Relaxed structures: Sc2Pt3Si2

One point defect at a time was put into Sc2Pt3Si2: Pt-on-Si antisite; Pt vacancy (4-fold site); Si interstitial. The perfect cell has 28 atoms. Its lattice was held, and the atoms relaxed.

A neutral Pt-on-Si antisite in Sc2Pt3Si2 (Pbam), 28-atom cell, relaxed in PBE (VASP):
28
Lattice="-6.4145 0 -4.0676 6.4145 0 -4.0676 0 -8.7413 0" pbc="T T T"
Pt -1.997 -7.949 -6.101
Si 0.461 -7.393 -6.101
Si -2.767 -5.649 -6.101
Pt 1.168 -5.073 -6.101
Pt -1.231 -3.583 -6.101
Si 2.741 -3.1 -6.101
Si -0.496 -1.282 -6.101
Pt 1.943 -0.831 -6.101
Pt -6.378 -8.716 -4.056
Pt 0.037 -8.716 -4.079
Sc 2.535 -7.246 -4.117
Sc -0.726 -5.802 -4.06
Sc 5.688 -5.802 -4.075
Pt -3.232 -4.273 -4.096
Sc 0.691 -2.878 -4.11
Sc -2.496 -1.463 -4.078
Sc 3.919 -1.463 -4.058
Sc -3.879 -7.246 -4.018
Pt 3.182 -4.273 -4.04
Sc -5.723 -2.878 -4.026
Pt -1.991 -8.37 -2.034
Si 0.429 -7.422 -2.034
Pt -2.576 -5.885 -2.034
Pt 1.193 -5.128 -2.034
Pt -1.208 -3.561 -2.034
Si 2.697 -3.037 -2.034
Si -0.4 -1.367 -2.034
Pt 2.001 -0.736 -2.034

A neutral Pt vacancy (4-fold site) in Sc2Pt3Si2 (Pbam), 28-atom cell, relaxed in PBE (VASP):
{"group": "C2/m", "cell": {"a": 12.829, "b": 8.135, "c": 8.741, "beta": 90.0}, "sites": [["Pt", "2c", 0, 0, 0.5], ["Pt", "4i", 0.2495, 0, 0.0004], ["Pt", "8j", 0.0951, 0.2508, 0.0861], ["Pt", "8j", 0.1542, 0.2604, 0.5843], ["Sc", "4i", 0.0516, 0, 0.8288], ["Sc", "4i", 0.0558, 0.5, 0.8307], ["Sc", "4i", 0.1921, 0.5, 0.3343], ["Sc", "4i", 0.1921, 0, 0.3304], ["Si", "8j", 0.0344, 0.2618, 0.3568], ["Si", "8j", 0.2136, 0.2489, 0.8481]]}

A neutral Si interstitial in Sc2Pt3Si2 (Pbam), 28-atom cell, relaxed in PBE (VASP):
29
Lattice="-6.4145 0 -4.0676 6.4145 0 -4.0676 0 -8.7413 0" pbc="T T T"
Pt -1.185 -3.571 -6.245
Pt -2.005 -8.004 -6.125
Si 0.459 -7.467 -6.072
Si -2.757 -5.679 -6.072
Si 2.738 -3.063 -6.083
Si -0.499 -1.312 -6.117
Pt 1.978 -0.779 -6.087
Pt 1.141 -5.151 -5.839
Pt -6.397 -8.717 -4.068
Sc -3.837 -7.515 -4.068
Sc 2.451 -7.251 -4.068
Sc -0.8 -6.014 -4.068
Sc 5.561 -5.96 -4.068
Si -4.851 -5.173 -4.068
Pt 3.215 -4.372 -4.068
Pt -2.815 -4.153 -4.068
Sc 0.62 -2.944 -4.068
Sc -5.698 -2.72 -4.068
Sc -2.492 -1.457 -4.068
Sc 3.911 -1.478 -4.068
Pt -0.04 -0.071 -4.068
Pt 1.141 -5.151 -2.296
Si 0.459 -7.467 -2.063
Si -2.757 -5.679 -2.063
Si 2.738 -3.063 -2.052
Pt -2.005 -8.004 -2.01
Si -0.499 -1.312 -2.018
Pt 1.978 -0.779 -2.049
Pt -1.185 -3.571 -1.89
